Relaxed structures: VWC

A uniaxial stress strained VWC along [100]. Positive strain is tensile. Indices refer to the conventional cell of the ordered crystal (Pmn21). The atoms and the rest of the lattice relaxed, so that the only stress is the imposed one.

VWC (Pmn21), -1.6% uniaxial strain along [100], relaxed in PBE (VASP):
{"group": "Pmn2_1", "cell": {"a": 2.912, "b": 5.186, "c": 4.643}, "sites": [["C", "2a", 0, 0.7352, 0.0053], ["V", "2a", 0, 0.4058, 0.7564], ["W", "2a", 0, 0.0948, 0.2382]]}

VWC (Pmn21), -0.8% uniaxial strain along [100], relaxed in PBE (VASP):
{"group": "Pmn2_1", "cell": {"a": 2.935, "b": 5.176, "c": 4.631}, "sites": [["C", "2a", 0, 0.7351, 0.0051], ["V", "2a", 0, 0.4053, 0.7562], ["W", "2a", 0, 0.095, 0.2387]]}

VWC (Pmn21), +0.8% uniaxial strain along [100], relaxed in PBE (VASP):
{"group": "Pmn2_1", "cell": {"a": 2.983, "b": 5.157, "c": 4.607}, "sites": [["C", "2a", 0, 0.7351, 0.0046], ["V", "2a", 0, 0.4045, 0.756], ["W", "2a", 0, 0.0952, 0.2395]]}

VWC (Pmn21), +1.6% uniaxial strain along [100], relaxed in PBE (VASP):
{"group": "Pmn2_1", "cell": {"a": 3.006, "b": 5.147, "c": 4.597}, "sites": [["C", "2a", 0, 0.7351, 0.0043], ["V", "2a", 0, 0.4042, 0.7558], ["W", "2a", 0, 0.0953, 0.2398]]}

VWC (Pmn21), +1.6% uniaxial strain along [100], other dimensions held, relaxed in PBE (VASP):
{"group": "Pmn2_1", "cell": {"a": 3.006, "b": 5.166, "c": 4.619}, "sites": [["C", "2a", 0, 0.7353, 0.0042], ["V", "2a", 0, 0.4043, 0.7554], ["W", "2a", 0, 0.095, 0.2404]]}
